Relaxed structures: Sc4AsTe3

In Sc4AsTe3, every Sc atom was replaced by Ga or Lu. Each began in the structure of Sc4AsTe3, and the atoms and the lattice relaxed within its symmetry.

Ga4AsTe3 (Cmmm), unstable to distortion according to a learned potential, relaxed in PBEsol (VASP):
{"group": "Cmmm", "cell": {"a": 8.046, "b": 11.372, "c": 3.993}, "sites": [["As", "2c", 0, 0.5, 0.5], ["Ga", "4g", 0.2283, 0.5, 0], ["Ga", "4j", 0, 0.2622, 0.5], ["Te", "2d", 0, 0, 0.5], ["Te", "4e", 0.25, 0.25, 0]]}

Lu4AsTe3 (Cmmm), relaxed in PBEsol (VASP):
{"group": "Cmmm", "cell": {"a": 8.408, "b": 11.785, "c": 4.118}, "sites": [["As", "2c", 0, 0.5, 0.5], ["Lu", "4g", 0.2201, 0.5, 0], ["Lu", "4j", 0, 0.2679, 0.5], ["Te", "2d", 0, 0, 0.5], ["Te", "4e", 0.25, 0.25, 0]]}

Lu4AsTe3 (Cmmm), held on the lattice of Sc4AsTe3, relaxed in r2SCAN (VASP):
{"group": "Cmmm", "cell": {"a": 8.272, "b": 11.619, "c": 4.064}, "sites": [["As", "2c", 0, 0.5, 0.5], ["Lu", "4g", 0.2216, 0.5, 0], ["Lu", "4j", 0, 0.2668, 0.5], ["Te", "2d", 0, 0, 0.5], ["Te", "4e", 0.25, 0.25, 0]]}

Lu4AsTe3 (Cmmm), held on the lattice of Sc4AsTe3, relaxed in PBEsol (VASP):
{"group": "Cmmm", "cell": {"a": 8.166, "b": 11.455, "c": 4.005}, "sites": [["As", "2c", 0, 0.5, 0.5], ["Lu", "4g", 0.2237, 0.5, 0], ["Lu", "4j", 0, 0.2656, 0.5], ["Te", "2d", 0, 0, 0.5], ["Te", "4e", 0.25, 0.25, 0]]}
